Orthorhombic LaMnPd from first principles

The starting structure is that of LaPdZn (Pnma), with Zn replaced by Mn.

VASP relaxed the atoms and the lattice in PBE, with PBE PAW potentials (Mn_pv, Pd, La), a 520 eV cutoff, Gaussian smearing of 0.1 eV and 4×6×3 k-points along the computed cell's own vectors. The spins are collinear and spin–orbit coupling is left out, so no moment has an orbital part. An atom's moment is the part within a sphere round it, so the atoms' moments needn't add up to the cell's. In a test, such moments on V to Ni lay typically 0.2 to 0.4 μB from measured ordered moments. In a test, a search of spin orders like the one below ended with antiparallel spins for three in four known antiferromagnets, and with parallel ones for seven in eight ferromagnets.

Computing times, on virtual CPUs of a shared Intel Xeon server
Method | k-points | Work | Runs | Total CPU time
PBE (VASP) | 4×6×3 | 1 cell of 12 atoms, relaxed | 6 | 11 h
A total includes any relaxation, mostly from another method's geometry, and further runs for band edges, spin states, other properties or references, whose cells and meshes can differ.

The PBE formation energy is against the pure elements, each relaxed by the same method, and has no fitted corrections. In a test on known compounds, such values lay typically 0.05 eV per atom from measured enthalpies, and over 0.18 in one case of ten. It doesn't show whether the crystal is stable against other compounds.

The crystal is orthorhombic (Pnma). Its 12-atom cell in POSCAR format:
LaMnPd
1.0
7.2547 0 0
0 4.4346 0
0 0 8.3282
Mn Pd La
4 4 4
Direct
0.6298 0.25 0.5623
0.1298 0.25 0.9377
0.3702 0.75 0.4377
0.8702 0.75 0.0623
0.2657 0.25 0.6096
0.7657 0.25 0.8904
0.7343 0.75 0.3904
0.2343 0.75 0.1096
0.0386 0.25 0.3129
0.5386 0.25 0.1871
0.9614 0.75 0.6871
0.4614 0.75 0.8129

Spin moments in μB, in the same order of atoms:
PBE: 3.81 3.81 3.81 3.81 0.12 0.12 0.12 0.12 −0.08 −0.08 −0.08 −0.08

Property | Method and value
Net spin moment of the 12-atom cell | PBE gives 16.01 μB
Formation energy | PBE gives −0.311 eV/atom
Volume | PBE gives 22.33 Å³ per atom

In PBE the state given has parallel spins, and no gap or one of under 0.1 eV. Its spins started with sizes of 4 μB on Mn. The crystal was first relaxed from a start with parallel spins, and two other patterns of signs were then tried at that geometry. The first state is the one given. The nearest other had antiparallel spins that cancel, and lay 7 meV per atom of Mn above it. So small a difference leaves the true order open. The relaxation kept the symmetry of the atoms and their starting spins. Any distortions of under 0.02 Å were then averaged out.